Relaxed structures: NbW3S3Se5

Hydrostatic pressure was applied to NbW3S3Se5. The atoms and the lattice relaxed at each pressure.

NbW3S3Se5 (P3m1), at 1 GPa, relaxed in r2SCAN+D3(BJ) (VASP):
{"group": "P3m1", "cell": {"a": 3.273, "c": 25.145}, "sites": [["Nb", "1a", 0, 0, 0.8781], ["S", "1a", 0, 0, 0.0662], ["S", "1a", 0, 0, 0.1875], ["S", "1c", "2/3", "1/3", 0.4354], ["Se", "1a", 0, 0, 0.5555], ["Se", "1a", 0, 0, 0.6884], ["Se", "1c", "2/3", "1/3", 0.3084], ["Se", "1c", "2/3", "1/3", 0.8096], ["Se", "1c", "2/3", "1/3", 0.9467], ["W", "1a", 0, 0, 0.3753], ["W", "1c", "2/3", "1/3", 0.1269], ["W", "1c", "2/3", "1/3", 0.622]]}

NbW3S3Se5 (P3m1), at 1 GPa, relaxed in rev-vdW-DF2 (VASP):
{"group": "P3m1", "cell": {"a": 3.272, "c": 25.159}, "sites": [["Nb", "1a", 0, 0, 0.878], ["S", "1a", 0, 0, 0.0657], ["S", "1a", 0, 0, 0.1882], ["S", "1c", "2/3", "1/3", 0.436], ["Se", "1a", 0, 0, 0.5546], ["Se", "1a", 0, 0, 0.6894], ["Se", "1c", "2/3", "1/3", 0.3075], ["Se", "1c", "2/3", "1/3", 0.8088], ["Se", "1c", "2/3", "1/3", 0.9475], ["W", "1a", 0, 0, 0.3753], ["W", "1c", "2/3", "1/3", 0.127], ["W", "1c", "2/3", "1/3", 0.622]]}

NbW3S3Se5 (P3m1), at 2 GPa, relaxed in r2SCAN+D3(BJ) (VASP):
{"group": "P3m1", "cell": {"a": 3.263, "c": 24.87}, "sites": [["Nb", "1a", 0, 0, 0.8782], ["S", "1a", 0, 0, 0.0656], ["S", "1a", 0, 0, 0.1883], ["S", "1c", "2/3", "1/3", 0.436], ["Se", "1a", 0, 0, 0.5546], ["Se", "1a", 0, 0, 0.6891], ["Se", "1c", "2/3", "1/3", 0.3076], ["Se", "1c", "2/3", "1/3", 0.8089], ["Se", "1c", "2/3", "1/3", 0.9476], ["W", "1a", 0, 0, 0.3753], ["W", "1c", "2/3", "1/3", 0.127], ["W", "1c", "2/3", "1/3", 0.6219]]}

NbW3S3Se5 (P3m1), at 2 GPa, relaxed in rev-vdW-DF2 (VASP):
{"group": "P3m1", "cell": {"a": 3.262, "c": 24.883}, "sites": [["Nb", "1a", 0, 0, 0.8782], ["S", "1a", 0, 0, 0.0651], ["S", "1a", 0, 0, 0.189], ["S", "1c", "2/3", "1/3", 0.4366], ["Se", "1a", 0, 0, 0.5536], ["Se", "1a", 0, 0, 0.69], ["Se", "1c", "2/3", "1/3", 0.3066], ["Se", "1c", "2/3", "1/3", 0.8081], ["Se", "1c", "2/3", "1/3", 0.9485], ["W", "1a", 0, 0, 0.3753], ["W", "1c", "2/3", "1/3", 0.1271], ["W", "1c", "2/3", "1/3", 0.6218]]}

NbW3S3Se5 (P3m1), at 3 GPa, relaxed in r2SCAN+D3(BJ) (VASP):
{"group": "P3m1", "cell": {"a": 3.254, "c": 24.648}, "sites": [["Nb", "1a", 0, 0, 0.8782], ["S", "1a", 0, 0, 0.0651], ["S", "1a", 0, 0, 0.1889], ["S", "1c", "2/3", "1/3", 0.4366], ["Se", "1a", 0, 0, 0.5539], ["Se", "1a", 0, 0, 0.6897], ["Se", "1c", "2/3", "1/3", 0.3069], ["Se", "1c", "2/3", "1/3", 0.8083], ["Se", "1c", "2/3", "1/3", 0.9483], ["W", "1a", 0, 0, 0.3753], ["W", "1c", "2/3", "1/3", 0.127], ["W", "1c", "2/3", "1/3", 0.6218]]}

NbW3S3Se5 (P3m1), at 3 GPa, relaxed in rev-vdW-DF2 (VASP):
{"group": "P3m1", "cell": {"a": 3.253, "c": 24.653}, "sites": [["Nb", "1a", 0, 0, 0.8782], ["S", "1a", 0, 0, 0.0645], ["S", "1a", 0, 0, 0.1897], ["S", "1c", "2/3", "1/3", 0.4372], ["Se", "1a", 0, 0, 0.5529], ["Se", "1a", 0, 0, 0.6906], ["Se", "1c", "2/3", "1/3", 0.3059], ["Se", "1c", "2/3", "1/3", 0.8075], ["Se", "1c", "2/3", "1/3", 0.9492], ["W", "1a", 0, 0, 0.3752], ["W", "1c", "2/3", "1/3", 0.1272], ["W", "1c", "2/3", "1/3", 0.6218]]}
